Relaxed structures: Be2Hf

A uniaxial stress strained Be2Hf along [11-20]. Positive strain is tensile. The atoms and the rest of the lattice relaxed, so that the only stress is the imposed one.

Be2Hf (P6/mmm), relaxed in LDA (GPAW):
{"group": "P6/mmm", "cell": {"a": 3.728, "c": 3.12}, "sites": [["Be", "2d", "1/3", "2/3", 0.5], ["Hf", "1a", 0, 0, 0]]}

Be2Hf (P6/mmm), relaxed in MS0 (VASP):
{"group": "P6/mmm", "cell": {"a": 3.769, "c": 3.139}, "sites": [["Be", "2d", "1/3", "2/3", 0.5], ["Hf", "1a", 0, 0, 0]]}

Be2Hf (P6/mmm), relaxed in LAK (VASP):
{"group": "P6/mmm", "cell": {"a": 3.793, "c": 3.2}, "sites": [["Be", "2d", "1/3", "2/3", 0.5], ["Hf", "1a", 0, 0, 0]]}

Be2Hf (P6/mmm), relaxed in HSE06 (VASP):
{"group": "P6/mmm", "cell": {"a": 3.774, "c": 3.16}, "sites": [["Be", "2d", "1/3", "2/3", 0.5], ["Hf", "1a", 0, 0, 0]]}

Be2Hf (P6/mmm), relaxed in HSE12s (VASP):
{"group": "P6/mmm", "cell": {"a": 3.772, "c": 3.158}, "sites": [["Be", "2d", "1/3", "2/3", 0.5], ["Hf", "1a", 0, 0, 0]]}

Be2Hf (P6/mmm), +0.75% uniaxial strain along [11-20], relaxed in r2SCAN (VASP):
{"group": "Cmmm", "cell": {"a": 3.807, "b": 6.544, "c": 3.155}, "sites": [["Be", "4j", 0, 0.3334, 0.5], ["Hf", "2a", 0, 0, 0]]}

Be2Hf (P6/mmm), +0.75% uniaxial strain along [11-20], relaxed in PBEsol (VASP):
{"group": "Cmmm", "cell": {"a": 3.79, "b": 6.514, "c": 3.134}, "sites": [["Be", "4j", 0, 0.3334, 0.5], ["Hf", "2a", 0, 0, 0]]}

Be2Hf (P6/mmm), +0.75% uniaxial strain along [11-20], relaxed in MS0 (VASP):
{"group": "Cmmm", "cell": {"a": 3.797, "b": 6.527, "c": 3.131}, "sites": [["Be", "4j", 0, 0.3334, 0.5], ["Hf", "2a", 0, 0, 0]]}

Be2Hf (P6/mmm), +0.75% uniaxial strain along [11-20], relaxed in HSE06 (VASP):
{"group": "Cmmm", "cell": {"a": 3.802, "b": 6.537, "c": 3.151}, "sites": [["Be", "4j", 0, 0.3334, 0.5], ["Hf", "2a", 0, 0, 0]]}

Be2Hf (P6/mmm), +1.5% uniaxial strain along [11-20], relaxed in r2SCAN (VASP):
{"group": "Cmmm", "cell": {"a": 3.835, "b": 6.544, "c": 3.147}, "sites": [["Be", "4j", 0, 0.3334, 0.5], ["Hf", "2a", 0, 0, 0]]}

Be2Hf (P6/mmm), +1.5% uniaxial strain along [11-20], relaxed in PBEsol (VASP):
{"group": "Cmmm", "cell": {"a": 3.818, "b": 6.514, "c": 3.126}, "sites": [["Be", "4j", 0, 0.3334, 0.5], ["Hf", "2a", 0, 0, 0]]}

Be2Hf (P6/mmm), +1.5% uniaxial strain along [11-20], relaxed in MS0 (VASP):
{"group": "Cmmm", "cell": {"a": 3.826, "b": 6.527, "c": 3.123}, "sites": [["Be", "4j", 0, 0.3335, 0.5], ["Hf", "2a", 0, 0, 0]]}

Be2Hf (P6/mmm), +1.5% uniaxial strain along [11-20], relaxed in HSE06 (VASP):
{"group": "Cmmm", "cell": {"a": 3.83, "b": 6.538, "c": 3.143}, "sites": [["Be", "4j", 0, 0.3336, 0.5], ["Hf", "2a", 0, 0, 0]]}

Be2Hf (P6/mmm), +2.25% uniaxial strain along [11-20], relaxed in r2SCAN (VASP):
{"group": "Cmmm", "cell": {"a": 3.863, "b": 6.544, "c": 3.139}, "sites": [["Be", "4j", 0, 0.3335, 0.5], ["Hf", "2a", 0, 0, 0]]}

Be2Hf (P6/mmm), +2.25% uniaxial strain along [11-20], relaxed in PBEsol (VASP):
{"group": "Cmmm", "cell": {"a": 3.846, "b": 6.514, "c": 3.117}, "sites": [["Be", "4j", 0, 0.3335, 0.5], ["Hf", "2a", 0, 0, 0]]}

Be2Hf (P6/mmm), +2.25% uniaxial strain along [11-20], relaxed in LDA (GPAW):
{"group": "Cmmm", "cell": {"a": 3.812, "b": 6.455, "c": 3.094}, "sites": [["Be", "4j", 0, 0.3335, 0.5], ["Hf", "2a", 0, 0, 0]]}

Be2Hf (P6/mmm), +2.25% uniaxial strain along [11-20], relaxed in MS0 (VASP):
{"group": "Cmmm", "cell": {"a": 3.854, "b": 6.528, "c": 3.115}, "sites": [["Be", "4j", 0, 0.3337, 0.5], ["Hf", "2a", 0, 0, 0]]}

Be2Hf (P6/mmm), +2.25% uniaxial strain along [11-20], relaxed in LAK (VASP):
{"group": "Cmmm", "cell": {"a": 3.878, "b": 6.571, "c": 3.176}, "sites": [["Be", "4j", 0, 0.3336, 0.5], ["Hf", "2a", 0, 0, 0]]}

Be2Hf (P6/mmm), +2.25% uniaxial strain along [11-20], relaxed in HSE06 (VASP):
{"group": "Cmmm", "cell": {"a": 3.858, "b": 6.539, "c": 3.134}, "sites": [["Be", "4j", 0, 0.3337, 0.5], ["Hf", "2a", 0, 0, 0]]}

Be2Hf (P6/mmm), +2.25% uniaxial strain along [11-20], relaxed in HSE12s (VASP):
{"group": "Cmmm", "cell": {"a": 3.856, "b": 6.536, "c": 3.133}, "sites": [["Be", "4j", 0, 0.3337, 0.5], ["Hf", "2a", 0, 0, 0]]}

Be2Hf (P6/mmm), +2.25% uniaxial strain along [11-20], other dimensions held, relaxed in r2SCAN (VASP):
{"group": "Cmmm", "cell": {"a": 3.863, "b": 6.544, "c": 3.163}, "sites": [["Be", "4j", 0, 0.3334, 0.5], ["Hf", "2a", 0, 0, 0]]}

Be2Hf (P6/mmm), +2.25% uniaxial strain along [11-20], other dimensions held, relaxed in PBEsol (VASP):
{"group": "Cmmm", "cell": {"a": 3.846, "b": 6.515, "c": 3.143}, "sites": [["Be", "4j", 0, 0.3334, 0.5], ["Hf", "2a", 0, 0, 0]]}

Be2Hf (P6/mmm), +2.25% uniaxial strain along [11-20], other dimensions held, relaxed in MS0 (VASP):
{"group": "Cmmm", "cell": {"a": 3.854, "b": 6.528, "c": 3.139}, "sites": [["Be", "4j", 0, 0.3336, 0.5], ["Hf", "2a", 0, 0, 0]]}

Be2Hf (P6/mmm), +2.25% uniaxial strain along [11-20], other dimensions held, relaxed in HSE06 (VASP):
{"group": "Cmmm", "cell": {"a": 3.858, "b": 6.536, "c": 3.16}, "sites": [["Be", "4j", 0, 0.3336, 0.5], ["Hf", "2a", 0, 0, 0]]}
